Relaxed structures: Al2O3

Films of Al2O3 with (110) faces were cut to different thicknesses. Each has the bulk's composition, and bare surfaces. The in-plane lattice was held at the bulk's, and all atoms relaxed.

The (110) surface of Al2O3 (C2/m), 5.7 Å film, relaxed in PBE (VASP):
20
Lattice="5.6706 -0.0002 0 -1.4458 5.9703 0 0 0 18.1953" pbc="T T F"
O 4.559 1.529 6.615
O 1.925 2.124 6.925
Al 3.115 0.683 7.206
O 0.043 5.611 7.248
Al 0.419 1.151 7.299
O 2.632 5.164 7.737
Al 2.582 3.399 8.002
Al -0.136 4.614 8.737
O 0.157 0.894 9.143
O 3.063 1.091 9.085
O 1.162 3.432 9.11
O 4.068 3.63 9.052
Al 2.915 5.88 9.459
Al 1.643 1.125 10.194
O 0.147 5.33 10.458
Al 3.806 3.372 10.896
O 2.736 4.882 10.947
Al 1.11 3.84 10.989
O 2.3 2.399 11.27
O -0.334 2.994 11.58

The (110) surface of Al2O3 (C2/m), 8.6 Å film, relaxed in PBE (VASP):
30
Lattice="5.6706 -0.0002 0 -1.4458 5.9703 0 0 0 21.05" pbc="T T F"
O 4.485 1.417 6.576
O 1.94 2.123 6.599
Al 2.939 0.685 6.9
O -0.21 5.808 7.295
Al 0.29 1.452 7.478
Al 2.232 3.492 7.69
O 2.188 5.275 7.853
O 0.593 3.133 8.284
Al -0.478 4.506 8.528
O 3.66 3.526 8.797
O -0.145 0.815 9.3
Al 2.535 5.94 9.519
O 2.788 1.248 9.781
O 0.066 4.973 10.182
Al 3.08 2.969 10.492
Al 1.145 0.831 10.558
O 2.713 4.797 10.868
O 1.437 2.552 11.269
Al 0.244 3.83 11.531
O 4.369 2.985 11.75
O 0.565 0.274 12.253
Al 3.257 5.264 12.522
O 3.632 0.667 12.766
O 0.592 4.495 13.197
Al 1.993 0.307 13.36
Al 3.935 2.348 13.572
O 2.989 3.962 13.755
Al 1.286 3.115 14.15
O 2.285 1.677 14.451
O -0.26 2.383 14.474

The (110) surface of Al2O3 (C2/m), 11.4 Å film, relaxed in PBE (VASP):
40
Lattice="5.6706 -0.0002 0 -1.4458 5.9703 0 0 0 23.9047" pbc="T T F"
O 4.195 1.346 6.521
O 1.649 2.038 6.523
Al 2.652 0.603 6.832
O -0.487 5.725 7.227
Al 0.008 1.372 7.411
Al 1.936 3.41 7.605
O 1.916 5.186 7.759
O 0.295 3.064 8.199
Al -0.767 4.439 8.478
O 3.358 3.454 8.733
O 5.278 0.703 9.219
Al 2.285 5.839 9.421
O 2.528 1.123 9.699
O -0.263 4.857 10.169
Al 2.772 2.876 10.391
Al 0.885 0.719 10.512
O 2.438 4.741 10.816
O 1.131 2.467 11.071
Al -0.074 3.667 11.477
O 4.031 2.799 11.689
O 0.194 0.277 12.216
Al 2.854 5.38 12.427
O 3.094 0.61 12.833
O 0.341 4.306 13.088
Al 3.34 2.357 13.393
Al 1.453 0.2 13.514
O 3.042 4.19 13.736
O 1.697 1.954 14.205
Al 0.494 3.208 14.484
O 4.618 2.374 14.686
O -0.579 5.593 15.171
Al 3.546 4.608 15.426
O 3.93 0.012 15.705
O 0.864 3.861 16.146
Al 0.843 5.637 16.3
Al 4.216 1.704 16.494
O 3.266 3.322 16.678
Al 1.573 2.473 17.073
O 2.576 1.039 17.381
O 0.03 1.73 17.384
